Relaxed structures: SrAgAl6

In SrAgAl6, every Sr atom was replaced by Ca, Ba or La. Each began in the structure of SrAgAl6, and the atoms and the lattice relaxed within its symmetry.

SrAgAl6 (P4/mmm), relaxed in r2SCAN-L (VASP):
{"group": "P4/mmm", "cell": {"a": 4.463, "c": 8.283}, "sites": [["Ag", "1b", 0, 0, 0.5], ["Al", "2h", 0.5, 0.5, 0.155], ["Al", "4i", 0, 0.5, 0.3294], ["Sr", "1a", 0, 0, 0]]}

CaAgAl6 (P4/mmm), relaxed in r2SCAN+SOC (our DFT code):
{"group": "P4/mmm", "cell": {"a": 4.261, "c": 8.761}, "sites": [["Ag", "1b", 0, 0, 0.5], ["Al", "2h", 0.5, 0.5, 0.1463], ["Al", "4i", 0, 0.5, 0.325], ["Ca", "1a", 0, 0, 0]]}

CaAgAl6 (P4/mmm), relaxed in r2SCAN-L (VASP):
{"group": "P4/mmm", "cell": {"a": 4.232, "c": 8.782}, "sites": [["Ag", "1b", 0, 0, 0.5], ["Al", "2h", 0.5, 0.5, 0.1451], ["Al", "4i", 0, 0.5, 0.3217], ["Ca", "1a", 0, 0, 0]]}

BaAgAl6 (P4/mmm), relaxed in r2SCAN+SOC (our DFT code):
{"group": "P4/mmm", "cell": {"a": 4.536, "c": 8.378}, "sites": [["Ag", "1b", 0, 0, 0.5], ["Al", "2h", 0.5, 0.5, 0.1582], ["Al", "4i", 0, 0.5, 0.3328], ["Ba", "1a", 0, 0, 0]]}

BaAgAl6 (P4/mmm), relaxed in r2SCAN-L (VASP):
{"group": "P4/mmm", "cell": {"a": 4.547, "c": 8.295}, "sites": [["Ag", "1b", 0, 0, 0.5], ["Al", "2h", 0.5, 0.5, 0.159], ["Al", "4i", 0, 0.5, 0.3322], ["Ba", "1a", 0, 0, 0]]}

LaAgAl6 (P4/mmm), relaxed in PBEsol (our DFT code):
{"group": "P4/mmm", "cell": {"a": 4.444, "c": 8.103}, "sites": [["Ag", "1b", 0, 0, 0.5], ["Al", "2h", 0.5, 0.5, 0.1536], ["Al", "4i", 0, 0.5, 0.3278], ["La", "1a", 0, 0, 0]]}

LaAgAl6 (P4/mmm), relaxed in r2SCAN+SOC (our DFT code):
{"group": "P4/mmm", "cell": {"a": 4.466, "c": 8.154}, "sites": [["Ag", "1b", 0, 0, 0.5], ["Al", "2h", 0.5, 0.5, 0.1541], ["Al", "4i", 0, 0.5, 0.3285], ["La", "1a", 0, 0, 0]]}

LaAgAl6 (P4/mmm), relaxed in r2SCAN-L (VASP):
{"group": "P4/mmm", "cell": {"a": 4.47, "c": 8.082}, "sites": [["Ag", "1b", 0, 0, 0.5], ["Al", "2h", 0.5, 0.5, 0.1549], ["Al", "4i", 0, 0.5, 0.3274], ["La", "1a", 0, 0, 0]]}

LaAgAl6 (P4/mmm), held on the lattice of SrAgAl6, relaxed in r2SCAN (our DFT code):
{"group": "P4/mmm", "cell": {"a": 4.408, "c": 8.517}, "sites": [["Ag", "1b", 0, 0, 0.5], ["Al", "2h", 0.5, 0.5, 0.151], ["Al", "4i", 0, 0.5, 0.3282], ["La", "1a", 0, 0, 0]]}

LaAgAl6 (P4/mmm), held on the lattice of SrAgAl6, relaxed in PBEsol (our DFT code):
{"group": "P4/mmm", "cell": {"a": 4.374, "c": 8.51}, "sites": [["Ag", "1b", 0, 0, 0.5], ["Al", "2h", 0.5, 0.5, 0.1496], ["Al", "4i", 0, 0.5, 0.3273], ["La", "1a", 0, 0, 0]]}

LaAgAl6 (P4/mmm), held on the lattice of SrAgAl6, relaxed in r2SCAN+SOC (our DFT code):
{"group": "P4/mmm", "cell": {"a": 4.422, "c": 8.468}, "sites": [["Ag", "1b", 0, 0, 0.5], ["Al", "2h", 0.5, 0.5, 0.1515], ["Al", "4i", 0, 0.5, 0.3283], ["La", "1a", 0, 0, 0]]}

LaAgAl6 (P4/mmm), held on the lattice of SrAgAl6, relaxed in r2SCAN-L (VASP):
{"group": "P4/mmm", "cell": {"a": 4.407, "c": 8.453}, "sites": [["Ag", "1b", 0, 0, 0.5], ["Al", "2h", 0.5, 0.5, 0.1514], ["Al", "4i", 0, 0.5, 0.3268], ["La", "1a", 0, 0, 0]]}
